Relaxed structures: SnSi7

One point defect at a time was put into SnSi7: Si vacancy (site 3 of 7); Sn-on-Si antisite (site 4 of 7); Sn vacancy. The perfect cell has 32 atoms. Its lattice was held, and the atoms relaxed.

A neutral Si vacancy (site 3 of 7) in SnSi7 (R3m), 32-atom cell, relaxed in PBE (VASP):
{"group": "R3m", "cell": {"a": 7.93, "c": 39.029}, "sites": [["Si", "3a", 0, 0, 0.1221], ["Si", "3a", 0, 0, 0.3752], ["Si", "3a", 0, 0, 0.436], ["Si", "3a", 0, 0, 0.6269], ["Si", "3a", 0, 0, 0.6891], ["Si", "3a", 0, 0, 0.942], ["Si", "9b", 0, 0.5, 0.6893], ["Si", "9b", 0.001, 0.5005, 0.1227], ["Si", "9b", 0.0025, 0.5013, 0.9417], ["Si", "9b", 0.0079, 0.5039, 0.1831], ["Si", "9b", 0.1667, 0.3334, 0.9615], ["Si", "9b", 0.1667, 0.3335, 0.7705], ["Si", "9b", 0.1672, 0.3345, 0.7088], ["Sn", "3a", 0, 0, 0.8743], ["Sn", "9b", 0.045, 0.5225, 0.8731]]}

A neutral Sn-on-Si antisite (site 4 of 7) in SnSi7 (R3m), 32-atom cell, relaxed in PBE (VASP):
{"group": "R3m", "cell": {"a": 7.93, "c": 39.029}, "sites": [["Si", "3a", 0, 0, 0.1281], ["Si", "3a", 0, 0, 0.189], ["Si", "3a", 0, 0, 0.4431], ["Si", "3a", 0, 0, 0.6217], ["Si", "3a", 0, 0, 0.6819], ["Si", "3a", 0, 0, 0.8707], ["Si", "9b", 0.0002, 0.5001, 0.8749], ["Si", "9b", 0.0002, 0.5001, 0.4424], ["Si", "9b", 0.0005, 0.5002, 0.9357], ["Si", "9b", 0.0009, 0.5004, 0.1279], ["Si", "9b", 0.0026, 0.5013, 0.1883], ["Si", "9b", 0.1691, 0.3381, 0.0162], ["Si", "9b", 0.1765, 0.3529, 0.9565], ["Sn", "3a", 0, 0, 0.3775], ["Sn", "3a", 0, 0, 0.9361], ["Sn", "9b", 0, 0.5, 0.3754]]}

A neutral Sn vacancy in SnSi7 (R3m), 32-atom cell, spin-polarized, relaxed in PBE (VASP):
{"group": "R3m", "cell": {"a": 7.93, "c": 39.029}, "sites": [["Si", "3a", 0, 0, 0.1277], ["Si", "3a", 0, 0, 0.1884], ["Si", "3a", 0, 0, 0.4455], ["Si", "3a", 0, 0, 0.6209], ["Si", "3a", 0, 0, 0.6812], ["Si", "3a", 0, 0, 0.8774], ["Si", "3a", 0, 0, 0.9402], ["Si", "9b", 0.0003, 0.5002, 0.8745], ["Si", "9b", 0.0023, 0.5012, 0.9354], ["Si", "9b", 0.1673, 0.3346, 0.5224], ["Si", "9b", 0.1677, 0.3353, 0.7739], ["Si", "9b", 0.1684, 0.3367, 0.4604], ["Si", "9b", 0.1708, 0.3416, 0.9576], ["Si", "9b", 0.2156, 0.4313, 0.0178], ["Sn", "9b", 0.1761, 0.3522, 0.7057]]}
